Computed properties of ZrMo3V2N6 (P3m1)

This crystal was built from HfMo3Cr2N6 (P3m1; itself made from MoN by substitution) by replacing Cr by V, then replacing Hf by Zr.

VASP relaxed the cell in r2SCAN, with PBE PAW potentials (N, V_sv, Zr_sv, Mo_sv), a 520 eV cutoff, Gaussian smearing of 0.1 eV. That geometry also served for the hybrid HSE06 (VASP). A copy was also relaxed with PBEsol (Quantum ESPRESSO).

Computing times, on virtual CPUs of a shared Intel Xeon server
Method | k-points | One run
r2SCAN (VASP) | 13×13×2 | not given
r2SCAN (GPAW) | 13×13×2 | 4.8 min on 8 CPUs
PBEsol (Quantum ESPRESSO) | 13×13×2 | not given
r2SCAN+rVV10 (VASP) | 13×13×2 | not given
HSE06 (VASP) | 12×12×2 | not given
PBEsol+DMFT (w2dynamics) | 16×16×2 | not given
One run is the wall time to compute the 12-atom cell from scratch, at fixed geometry with those k-points, plus any analysis of its bands, orbitals and charges, which differs between methods. HSE06 (VASP) takes its exact exchange from every second k-point along each axis. DMFT's k-points and times are for primitive cells, which can have fewer atoms, and one run covers its bands and all the iterations of its loop.

HSE06 tends to make a metal's bands too wide and its moments too large, so a GGA is often nearer to measurement. The density of states is a broadened average over interpolated bands, and can be 20% or more from the value at the Fermi level itself. The k-mesh alone can make changes of about 3% in the density of states, so its trend here is hardly resolved.

data_ZrMo3V2N6
_symmetry_space_group_name_H-M 'P3m1'
_symmetry_Int_Tables_number 156
_cell_length_a 2.858
_cell_length_b 2.858
_cell_length_c 16.792
_cell_angle_alpha 90
_cell_angle_beta 90
_cell_angle_gamma 120
loop_
_atom_site_label
_atom_site_fract_x
_atom_site_fract_y
_atom_site_fract_z
N1 0.6667 0.3333 0.0768
N2 0.3333 0.6667 0.2686
N3 0.6667 0.3333 0.4174
N4 0.3333 0.6667 0.5887
N5 0.6667 0.3333 0.7385
N6 0.3333 0.6667 0.9086
V1 0 0 0.3409
V2 0 0 0.6644
Mo1 0 0 0.9954
Mo2 0 0 0.5028
Mo3 0 0 0.826
Zr1 0 0 0.172

At 0 K, the machine-learned potential PET-OMat-S finds it unstable, with imaginary vibration in a supercell of 48 atoms (down to 112i cm⁻¹).

Method | Formation energy (eV/atom) | Volume per atom (Å³) | Density of states within 0.4 eV of E_F (states/eV per atom)
r2SCAN | −0.898 | 9.90 | 0.44
HSE06 | n/a | n/a | 0.29
PBEsol | −0.971 | 9.66 | 0.43

It has no band gap in r2SCAN, and the states at the Fermi level are mainly V d and Mo d. It has none in HSE06 either. VdW-DF2 in the program VASP disagrees on the volume per atom, giving 10.67 Å³. Dynamical mean-field theory (PBEsol+DMFT in w2dynamics; U = 3.7 eV and J = 0.53 eV on Mo d; U = 5.8 eV and J = 0.64 eV on V d; a static U of 6 eV on N p) describes the paramagnet at 600 K. Such results depend on U and J, and some true Mott insulators stay metals. The paramagnet is a Fermi liquid. It has a mass enhancement of 1.3 and no large unscreened d moment.